Relaxed structures: In6AlP3Sb4

In In6AlP3Sb4, one In atom in 18 (site 4 of 6) was replaced by Si, Ti or Zn. All runs used one cell of 42 atoms, in which the atoms and the lattice relaxed.

In6AlP3Sb4 (Cm), relaxed in PBEsol:
{"group": "Cm", "cell": {"a": 7.577, "b": 4.373, "c": 25.244, "beta": 95.74}, "sites": [["Al", "2a", 0.0725, 0.5, 0.717], ["In", "2a", 0.1381, 0, 0.4141], ["In", "2a", 0.2178, 0.5, 0.1532], ["In", "2a", 0.2889, 0, 0.8667], ["In", "2a", 0.3568, 0.5, 0.5704], ["In", "2a", 0.4279, 0, 0.2835], ["In", "2a", 0.4991, 0.5, 0.997], ["P", "2a", 0.2514, 0.5, 0.2542], ["P", "2a", 0.3226, 0, 0.9677], ["P", "2a", 0.4618, 0, 0.3854], ["Sb", "2a", 0.0363, 0, 0.1092], ["Sb", "2a", 0.1074, 0.5, 0.8226], ["Sb", "2a", 0.1754, 0, 0.5267], ["Sb", "2a", 0.3942, 0.5, 0.6824]]}

Si substituting for In (site 4 of 6) in In6AlP3Sb4 (Cm), 1 in 18, spin-polarized, relaxed in PBEsol:
42
Lattice="-6.5396 -3.7757 0.0007 6.5574 -3.8064 -0.0004 2.1777 1.2573 24.9075" pbc="T T T"
In -2.172 -3.785 0.054
In 2.189 -3.795 0.091
In 0 -0.003 0.091
P -4.352 -2.517 0.787
P 0.005 -2.528 0.804
P 4.376 -2.531 0.787
In -4.352 -2.519 3.32
In 0.002 -2.53 3.342
In 4.373 -2.53 3.32
Sb 0.023 -5.061 4.432
Sb 4.377 -5.052 4.431
Sb 2.195 -1.263 4.431
Al 0.015 -5.068 7.073
Al 4.368 -5.056 7.073
Al 2.197 -1.262 7.073
Sb -2.15 -3.772 7.94
Sb 2.18 -3.782 7.949
Sb 0.006 -0.017 7.949
In -2.143 -3.768 10.747
In 2.163 -3.775 10.757
In 0.004 -0.036 10.757
Sb -4.35 -2.512 11.781
Sb 4.381 -2.531 11.78
Sb 0.006 -2.527 11.994
In 2.166 -6.34 14.572
In 4.342 -2.556 14.571
Si -0.026 -2.546 14.607
P 0.005 -4.818 15.24
P -1.978 -1.383 15.24
P 1.97 -1.393 15.241
In 0.011 -4.994 17.837
In -2.128 -1.29 17.837
In 2.13 -1.301 17.838
P -2.21 -3.807 18.521
P 2.231 -3.817 18.521
P 6.559 -3.762 18.521
In -2.194 -3.798 21.075
In 2.205 -3.81 21.075
In 6.552 -3.788 21.075
Sb 0.009 -2.526 22.127
Sb -4.359 -2.519 22.181
Sb 4.371 -2.536 22.18

Ti substituting for In (site 4 of 6) in In6AlP3Sb4 (Cm), 1 in 18, spin-polarized, relaxed in PBEsol:
42
Lattice="-6.5493 -3.7812 0.0004 6.5454 -3.7745 -0.0002 2.1819 1.2597 25.0298" pbc="T T T"
In -2.181 -3.777 0.063
In 2.18 -3.775 0.08
In 0.001 -0.002 0.08
P -4.364 -2.522 0.802
P -0.003 -2.519 0.816
P 4.364 -2.514 0.802
In -4.363 -2.522 3.338
In 4.364 -2.513 3.338
In -0.003 -2.52 3.356
Sb -0.002 -5.046 4.453
Sb 4.355 -5.03 4.453
Sb 2.184 -1.257 4.454
Al -0.001 -5.044 7.103
Al 4.357 -5.03 7.102
Al 2.19 -1.254 7.102
Sb -2.172 -3.772 7.973
Sb 2.169 -3.77 7.973
Sb 0 -0.014 7.973
In -2.143 -3.755 10.782
In 2.137 -3.753 10.781
In -0.001 -0.049 10.781
Sb -4.369 -2.522 11.833
Sb 4.361 -2.518 11.833
Sb -0.003 -2.52 12.054
In -4.369 -2.523 14.658
Ti -0.003 -2.52 14.742
In 4.361 -2.518 14.657
P -0.006 -4.92 15.318
P -2.083 -1.322 15.318
P 2.078 -1.318 15.321
In -0.002 -5.021 17.891
In -2.169 -1.268 17.891
In 2.169 -1.265 17.893
P -2.198 -3.787 18.64
P 2.193 -3.785 18.639
P 6.544 -3.759 18.639
In -2.191 -3.783 21.176
In 2.189 -3.782 21.175
In 6.545 -3.764 21.175
Sb -4.369 -2.524 22.294
Sb -0.003 -2.52 22.269
Sb 4.36 -2.517 22.293

Zn substituting for In (site 4 of 6) in In6AlP3Sb4 (Cm), 1 in 18, relaxed in PBEsol:
42
Lattice="-6.5013 -3.7535 0.0011 6.4978 -3.7474 -0.0005 2.1641 1.2494 25.2403" pbc="T T T"
In -2.167 -3.751 0.059
In 2.163 -3.749 0.064
In 0 -0.002 0.064
P -4.334 -2.503 0.811
P -0.003 -2.501 0.818
P 4.331 -2.498 0.81
In -4.332 -2.502 3.342
In 4.333 -2.497 3.341
In -0.001 -2.5 3.353
Sb -0.003 -5.006 4.511
Sb 4.325 -4.997 4.51
Sb 2.167 -1.248 4.51
Al -0.001 -5.002 7.178
Al 4.33 -4.996 7.177
Al 2.169 -1.247 7.177
Sb -2.163 -3.748 8.065
Sb 2.161 -3.746 8.065
Sb 0.001 -0.005 8.065
In -2.105 -3.715 10.889
In 2.098 -3.713 10.889
In -0.002 -0.076 10.889
Sb -4.337 -2.504 11.977
Sb 4.329 -2.5 11.976
Sb -0.004 -2.502 12.196
In -4.336 -2.504 14.833
In 4.33 -2.499 14.832
Zn -0.003 -2.502 14.911
P -0.005 -4.893 15.448
P -2.075 -1.308 15.448
P 2.068 -1.306 15.448
In -0.004 -4.995 17.982
In -2.163 -1.256 17.982
In 2.158 -1.254 17.982
P -2.176 -3.756 18.782
P 2.167 -3.754 18.781
P 6.495 -3.743 18.781
In -2.173 -3.754 21.294
In 2.165 -3.753 21.293
In 6.495 -3.745 21.293
Sb -4.338 -2.505 22.484
Sb -0.004 -2.502 22.476
Sb 4.328 -2.5 22.483
